Relaxed structures from a DFT study of InGaZnO4 (R3m) with Ta on 6.25% of the Ga sites (7.7×10²⁰ cm⁻³); crystal with Ga and Zn in separate layers, periodic array of neutral dopants, at the undoped r2SCAN lattice

They can include metastable forms, forms that only their symmetry keeps from distorting, and reference structures, such as a clean host or a free molecule. Many lattices were held, and may come from another functional.

A doped cell (15 Ga, 16 In, 64 O, 1 Ta and 16 Zn atoms), relaxed in r2SCAN on the undoped crystal's lattice:
112
Lattice="-6.6213 3.8228 8.5883 6.6213 3.8228 8.5883 0 7.6456 -8.5883" pbc="T T T"
O -0.018 7.635 -6.065
O -0.031 3.848 -4.118
O -1.655 6.69 -4.095
O 1.618 6.704 -4.118
O -3.305 9.518 -4.118
O -0.006 9.518 -4.118
O 3.303 9.552 -4.128
In 0.03 7.663 -2.933
O -0.001 5.735 -1.967
O -1.655 8.6 -1.967
O 1.691 8.622 -1.958
Zn -3.312 5.733 0.013
Zn 0.002 5.733 0.013
Zn -1.655 8.603 0.013
Zn 1.667 8.608 0.005
O -1.655 4.766 0.544
O 1.659 4.776 0.549
O -3.322 7.652 0.544
O 0.011 7.652 0.544
O -1.655 10.517 0.549
O 4.966 10.513 0.534
O 0.003 1.883 0.584
O 3.337 7.657 0.584
O -4.989 10.53 0.584
O 1.679 10.53 0.584
Ga 0.014 1.982 2.538
O -1.655 2.882 2.509
O 1.666 2.878 2.509
Ga -1.655 4.795 2.528
Ga 1.649 4.782 2.521
O -3.308 5.736 2.489
O -0.003 5.736 2.489
O 3.306 5.72 2.509
Ga -3.296 7.637 2.528
Ga -0.014 7.637 2.528
Ga 3.257 7.598 2.538
O -4.953 8.594 2.509
O -1.655 8.598 2.489
O 1.642 8.594 2.509
O 4.966 8.622 2.523
Ga -4.898 10.49 2.538
Ga -1.655 10.506 2.521
Ga 1.587 10.49 2.538
Ta 4.966 10.513 2.527
O -3.296 11.472 2.509
O -0.015 11.472 2.509
O 3.328 11.458 2.523
O -4.955 4.785 4.471
O -1.655 4.776 4.48
O 1.645 4.785 4.471
O 4.966 4.788 4.46
O -3.313 7.647 4.48
O 0.002 7.647 4.48
O 3.342 7.67 4.47
O -1.655 10.5 4.471
O 1.692 10.527 4.47
O 0.008 13.375 4.46
In 1.656 2.869 5.526
In 3.309 5.733 5.526
In -3.309 11.468 5.526
In -0.002 11.468 5.526
In -1.655 2.87 5.553
In -3.309 5.735 5.562
In -0.001 5.735 5.562
In -4.964 8.6 5.553
In -1.655 8.6 5.562
In 1.653 8.6 5.553
In 4.966 8.566 5.655
In 3.28 11.486 5.655
O -3.32 3.808 6.605
O 0.01 3.808 6.605
O 3.32 3.817 6.573
O 4.966 6.649 6.63
O -4.984 6.689 6.605
O -1.655 6.69 6.614
O 1.673 6.689 6.605
O -3.319 9.573 6.605
O 0.008 9.573 6.605
O 3.311 9.558 6.621
O -1.655 12.435 6.573
O 1.619 12.445 6.63
Zn -6.56 3.858 8.487
Zn 3.249 3.858 8.487
Zn -1.655 12.353 8.487
Zn -3.305 3.823 8.567
Zn -0.006 3.823 8.567
Zn -4.962 6.695 8.567
Zn -1.655 6.69 8.576
Zn 1.652 6.695 8.567
Zn 4.966 6.677 8.593
Zn -3.313 9.551 8.567
Zn 0.003 9.551 8.567
Zn 1.644 12.431 8.593
O -3.317 5.731 9.135
O 0.006 5.731 9.135
O -1.655 8.608 9.135
O 1.652 8.599 9.137
O 3.308 5.705 9.173
O -0.026 11.48 9.173
Ga -3.305 5.738 11.099
Ga -0.006 5.738 11.099
Ga 3.296 5.804 11.126
O -1.655 6.69 11.087
O 1.645 6.701 11.097
Ga -1.655 8.594 11.099
Ga 1.661 8.605 11.109
O 0.005 9.542 11.097
Ga 0.054 11.421 11.126
In -1.655 6.69 14.087
In 1.655 6.692 14.115
In 0.002 9.556 14.115
O -0.009 7.64 15.161
